Relaxed structures: AlVTe4

Sheets with different numbers of (100) layers were taken from layered AlVTe4, stacked as in the bulk. Indices refer to the conventional cell of the ordered crystal (P2/m). On the hexagonal axes of the simpler crystal in which Al and V aren't told apart, (100) is of the type {0001}. Each sheet stands free in vacuum, and its atoms and in-plane lattice relaxed.

A sheet of AlVTe4 (P2/m), 1 layer, spin-polarized, relaxed in PBE+D3(BJ) (GPAW):
6
Lattice="7.0163 0 0 0 3.3212 0 0 0 16.2509" pbc="T T F"
Te 2.192 0 6.344
Te 5.77 1.661 6.456
V 0.07 0 8.125
Al 3.578 1.661 8.125
Te 1.386 1.661 9.795
Te 4.963 0 9.907

A sheet of AlVTe4 (P2/m), 2 layers, spin-polarized, relaxed in PBE+D3(BJ) (GPAW):
12
Lattice="6.9046 0 0 0 3.3811 0 0 0 22.3686" pbc="T T F"
Te 2.029 0 6.129
Te 5.619 1.691 6.2
Al 3.409 1.691 7.834
V 6.832 0 7.947
Te 4.688 0 9.622
Te 1.195 1.691 9.578
Te 2.49 0 12.747
Te 5.984 1.691 12.791
V 0.347 0 14.422
Al 3.77 1.691 14.535
Te 5.15 0 16.239
Te 1.56 1.691 16.168
